Crystal record: CsKCa2As2 (P4mm)

This crystal was derived from CsKCa2P2 (P4mm) by replacing P by As.

We optimised the atoms and lattice with plane-wave r2SCAN in VASP, keeping the symmetry. We then ran the hybrid HSE06 (VASP) on the result.

Computing times, on virtual CPUs of a shared Intel Xeon server
Method | k-points | One run
r2SCAN (VASP) | 5×5×4 | not given
SCAN (VASP) | 5×5×4 | not given
TASK (GPAW) | 5×5×4 | 1.9 min on 2 CPUs
HSE06 (VASP) | 3×3×2 | not given
DD-r2SCANH (VASP) | 3×3×2 | not given
One run is the wall time to compute the 6-atom cell from scratch, at fixed geometry with those k-points, plus any analysis of its bands, orbitals and charges, which differs between methods. One run of DD-r2SCANH (VASP) leaves out the run for its permittivity.

A mobility here is the drift mobility that phonons alone allow, with no impurities, defects or alloy disorder; a Hall mobility can be 0.6 to 2 times that. It is from the Boltzmann equation at the r2SCAN geometry, with bands fitted to a separate HSE06 run and spin–orbit coupling added. The phonons and couplings are PBEsol's, as the program for them takes no meta-GGA. The phonons are adjusted to match the speeds of sound and zone-centre vibrations of r2SCAN (VASP), and PBEsol's permittivity is lowered by a rule tuned to measured ones. In tests with r2SCAN the mobility was 0.7 to 1.2 times the highest measured one for the purest crystals (Si, Ge, GaAs and InP). Across 33 crystals this ratio was typically 1.3, as it was with PBEsol, and between 0.8 and 5 in four cases out of five. A change of under about 10% can be numerical.

The crystal is tetragonal (P4mm). Its primitive cell in POSCAR format:
CsKCa2As2
1.0
5.1583 0 0
0 5.1583 0
0 0 8.0147
As K Ca Cs
2 1 2 1
Direct
0 0 0.4416
0.5 0.5 0.8081
0.5 0.5 0.2515
0.5 0 0.6229
0 0.5 0.6229
0 0 0.9981

Band gap (eV): r2SCAN gives 1.67, HSE06 gives 1.87
Formation energy (eV/atom): r2SCAN gives −1.040
Volume per atom (Å³): r2SCAN gives 35.54
Electron mobility at 300 K (mean over directions), in cm²/(V s): r2SCAN gives 105.1

In r2SCAN the gap is indirect; the valence edge is mainly As p. TASK in the program GPAW disagrees on the band gap, giving 3.03 eV. All-electron LDA in the program FLEUR disagrees on the band gap, giving 0.99 eV.

At 0 K, r2SCAN finds no imaginary vibration at the zone centre.